Relaxed structures: Al4Si2SeS

The Si and Se atoms of Al4Si2SeS were arranged in different patterns on the sites that they share. All patterns used one cell of 16 atoms with 6 of these sites, and the atoms and the lattice relaxed.

Al4Si2SeS (C2), relaxed in HSE06 (VASP):
{"group": "C2", "cell": {"a": 7.945, "b": 11.381, "c": 5.618, "beta": 135.0}, "sites": [["Al", "4c", 0.2386, 0.122, 0.4967], ["Al", "4c", 0.2419, 0.378, 0.9805], ["S", "2a", 0, 0.5, 0], ["Se", "2b", 0, 0.75, 0.5], ["Si", "2a", 0, 0, 0], ["Si", "2b", 0, 0.25, 0.5]]}

Al4Si2SeS (C2), relaxed in PBEsol (Quantum ESPRESSO):
{"group": "C2", "cell": {"a": 7.936, "b": 11.352, "c": 5.613, "beta": 134.98}, "sites": [["Al", "4c", 0.2396, 0.1218, 0.4981], ["Al", "4c", 0.2415, 0.3781, 0.9811], ["S", "2a", 0, 0.5, 0], ["Se", "2b", 0, 0.75, 0.5], ["Si", "2a", 0, 0, 0], ["Si", "2b", 0, 0.2501, 0.5]]}

Al4Si2SeS (C2), relaxed in r2SCAN (VASP):
{"group": "C2", "cell": {"a": 7.946, "b": 11.378, "c": 5.619, "beta": 134.98}, "sites": [["Al", "4c", 0.2384, 0.122, 0.4966], ["Al", "4c", 0.2419, 0.378, 0.9805], ["S", "2a", 0, 0.5, 0], ["Se", "2b", 0, 0.75, 0.5], ["Si", "2a", 0, 0, 0], ["Si", "2b", 0, 0.2501, 0.5]]}

Al4Si2SeS (C2), relaxed in WC (GPAW):
{"group": "C2", "cell": {"a": 7.942, "b": 11.363, "c": 5.618, "beta": 134.98}, "sites": [["Al", "4c", 0.2394, 0.1219, 0.4979], ["Al", "4c", 0.2416, 0.3781, 0.981], ["S", "2a", 0, 0.5, 0], ["Se", "2b", 0, 0.75, 0.5], ["Si", "2a", 0, 0, 0], ["Si", "2b", 0, 0.2501, 0.5]]}

Al4Si2SeS (I-42m), relaxed in HSE06 (VASP):
{"group": "I-42m", "cell": {"a": 5.747, "c": 10.914}, "sites": [["Al", "8i", 0.241, 0.241, 0.6338], ["S", "2b", 0, 0, 0.5], ["Se", "2a", 0, 0, 0], ["Si", "4d", 0, 0.5, 0.25]]}

Al4Si2SeS (started in I-42m), relaxed in PBEsol (Quantum ESPRESSO):
{"group": "Fmm2", "cell": {"a": 8.134, "b": 8.14, "c": 10.839}, "sites": [["Al", "8c", 0, 0.2407, 0.357], ["Al", "8d", 0.2407, 0, 0.6243], ["S", "4a", 0, 0, 0.4906], ["Se", "4a", 0, 0, 0.9906], ["Si", "8b", 0.25, 0.25, 0.2405]]}

Al4Si2SeS (started in I-42m), relaxed in r2SCAN (VASP):
{"group": "Fmm2", "cell": {"a": 8.127, "b": 8.131, "c": 10.909}, "sites": [["Al", "8c", 0, 0.241, 0.3568], ["Al", "8d", 0.241, 0, 0.6244], ["S", "4a", 0, 0, 0.4906], ["Se", "4a", 0, 0, 0.9906], ["Si", "8b", 0.25, 0.25, 0.2406]]}

Al4Si2SeS (Aem2), relaxed in PBEsol (Quantum ESPRESSO):
{"group": "Aem2", "cell": {"a": 7.974, "b": 8.018, "c": 11.222}, "sites": [["Al", "4c", 0.0011, 0.25, 0.6338], ["Al", "4c", 0.4999, 0.25, 0.1217], ["Al", "8d", 0.2673, 0.0013, 0.871], ["S", "4c", 0.2447, 0.25, 0.2501], ["Se", "4a", 0, 0, 0.4968], ["Si", "4b", 0.5, 0, 0.006], ["Si", "4c", 0.2498, 0.25, 0.7497]]}

Al4Si2SeS (Aem2), relaxed in r2SCAN (VASP):
{"group": "Aem2", "cell": {"a": 7.988, "b": 8.015, "c": 11.265}, "sites": [["Al", "4c", 0, 0.25, 0.1346], ["Al", "4c", 0.4966, 0.25, 0.6204], ["Al", "8d", 0.2668, 0.0021, 0.8712], ["S", "4c", 0.2452, 0.25, 0.2501], ["Se", "4a", 0, 0, 0.4981], ["Si", "4b", 0.5, 0, 0.0048], ["Si", "4c", 0.2481, 0.25, 0.7496]]}

Al4Si2SeS (P1), relaxed in PBEsol (Quantum ESPRESSO):
16
Lattice="-2.8551 -2.8461 -5.5609 -2.8278 -2.8332 5.5409 -5.6984 5.6948 -0.0072" pbc="T T T"
Al -4.206 -1.296 -4.241
Al -7.119 1.549 -4.245
Si -8.531 0.146 -2.895
Si -5.801 2.861 -2.768
Si -2.964 0.011 -2.675
Al -7.305 -1.328 -1.453
Al -4.259 1.602 -1.492
Al -1.462 -1.385 -1.433
Al -9.969 1.363 -1.355
S -8.534 -2.786 -0.029
S -2.922 -2.775 -0.001
Se -5.717 0.041 0.003
Si -0.102 0.017 -0.023
Al -4.365 -1.541 1.445
Al -7.258 1.544 1.565
Se -2.897 0.086 2.743

Al4Si2SeS (P1), relaxed in r2SCAN (VASP):
16
Lattice="-2.8541 -2.8455 -5.5828 -2.8329 -2.8388 5.569 -5.6998 5.6972 -0.0073" pbc="T T T"
Al -4.211 -1.292 -4.256
Al -7.149 1.552 -4.228
Si -8.543 0.121 -2.884
Si -5.795 2.866 -2.78
Si -2.95 0.021 -2.707
Al -4.255 1.596 -1.511
Al -1.447 -1.366 -1.444
Al -7.306 -1.343 -1.449
Al -9.972 1.357 -1.35
S -8.546 -2.785 -0.023
S -2.922 -2.772 0.001
Se -5.716 0.031 -0.005
Si -0.099 0.029 -0.012
Al -4.363 -1.537 1.44
Al -7.262 1.536 1.567
Se -2.905 0.08 2.758

Al4Si2SeS (P1), relaxed in WC (GPAW):
16
Lattice="-2.8579 -2.8483 -5.5643 -2.8305 -2.8364 5.5448 -5.7035 5.6999 -0.0077" pbc="T T T"
Al -4.21 -1.296 -4.243
Al -7.13 1.55 -4.245
Si -8.54 0.141 -2.897
Si -5.807 2.863 -2.769
Si -2.966 0.012 -2.677
Al -7.311 -1.33 -1.454
Al -4.263 1.604 -1.494
Al -1.461 -1.384 -1.434
Al -9.977 1.363 -1.357
S -8.542 -2.787 -0.028
S -2.923 -2.777 -0.002
Se -5.721 0.04 0.002
Si -0.101 0.02 -0.022
Al -4.369 -1.544 1.446
Al -7.266 1.543 1.565
Se -2.9 0.084 2.744
